Relaxed structures: Ta2CrCo

In Ta2CrCo, a fraction x of the Cr atoms was replaced by V. Every composition used one cell of 12 atoms with 3 of these sites, and the atoms and the lattice relaxed.

Ta2CrCo (I4/mmm), spin-polarized, relaxed in r2SCAN:
{"group": "I4/mmm", "cell": {"a": 4.342, "c": 6.144}, "sites": [["Co", "2b", 0, 0, 0.5], ["Cr", "2a", 0, 0, 0], ["Ta", "4d", 0, 0.5, 0.25]]}

Ta2CrCo (I4/mmm), spin-polarized, relaxed in PBEsol:
{"group": "I4/mmm", "cell": {"a": 4.305, "c": 6.092}, "sites": [["Co", "2b", 0, 0, 0.5], ["Cr", "2a", 0, 0, 0], ["Ta", "4d", 0, 0.5, 0.25]]}

Ta2CrCo (started in I4/mmm), spin-polarized, relaxed in HSE06:
{"group": "Immm", "cell": {"a": 4.355, "b": 4.36, "c": 6.162}, "sites": [["Co", "2c", 0, 0, 0.5], ["Cr", "2a", 0, 0, 0], ["Ta", "4j", 0, 0.5, 0.2501]]}

Ta6VCr2Co3 (Immm), spin-polarized, relaxed in PBEsol:
{"group": "Immm", "cell": {"a": 4.315, "b": 6.103, "c": 12.95}, "sites": [["Co", "2d", 0, 0.5, 0], ["Co", "4j", 0, 0.5, 0.333], ["Cr", "4i", 0, 0, 0.3331], ["Ta", "4h", 0, 0.2482, 0.5], ["Ta", "8l", 0, 0.2509, 0.1676], ["V", "2a", 0, 0, 0]]}

Ta6V2CrCo3 (Immm), spin-polarized, relaxed in PBEsol:
{"group": "Immm", "cell": {"a": 4.325, "b": 6.115, "c": 12.976}, "sites": [["Co", "2c", 0, 0, 0.5], ["Co", "4i", 0, 0, 0.1663], ["Cr", "2b", 0, 0.5, 0.5], ["Ta", "4g", 0, 0.248, 0], ["Ta", "8l", 0, 0.251, 0.3342], ["V", "4j", 0, 0.5, 0.1665]]}

Ta2VCo (Immm), spin-polarized, relaxed in r2SCAN (doubtful):
{"group": "Immm", "cell": {"a": 4.388, "b": 4.39, "c": 6.211}, "sites": [["Co", "2c", 0, 0, 0.5], ["Ta", "4j", 0, 0.5, 0.25], ["V", "2a", 0, 0, 0]]}

Ta2VCo (Immm), spin-polarized, relaxed in PBEsol:
{"group": "Immm", "cell": {"a": 4.333, "b": 4.335, "c": 6.127}, "sites": [["Co", "2c", 0, 0, 0.5], ["Ta", "4j", 0, 0.5, 0.25], ["V", "2a", 0, 0, 0]]}

Ta2VCo (Immm), spin-polarized, relaxed in HSE06 (doubtful):
{"group": "Immm", "cell": {"a": 4.448, "b": 4.456, "c": 6.293}, "sites": [["Co", "2c", 0, 0, 0.5], ["Ta", "4j", 0, 0.5, 0.25], ["V", "2a", 0, 0, 0]]}
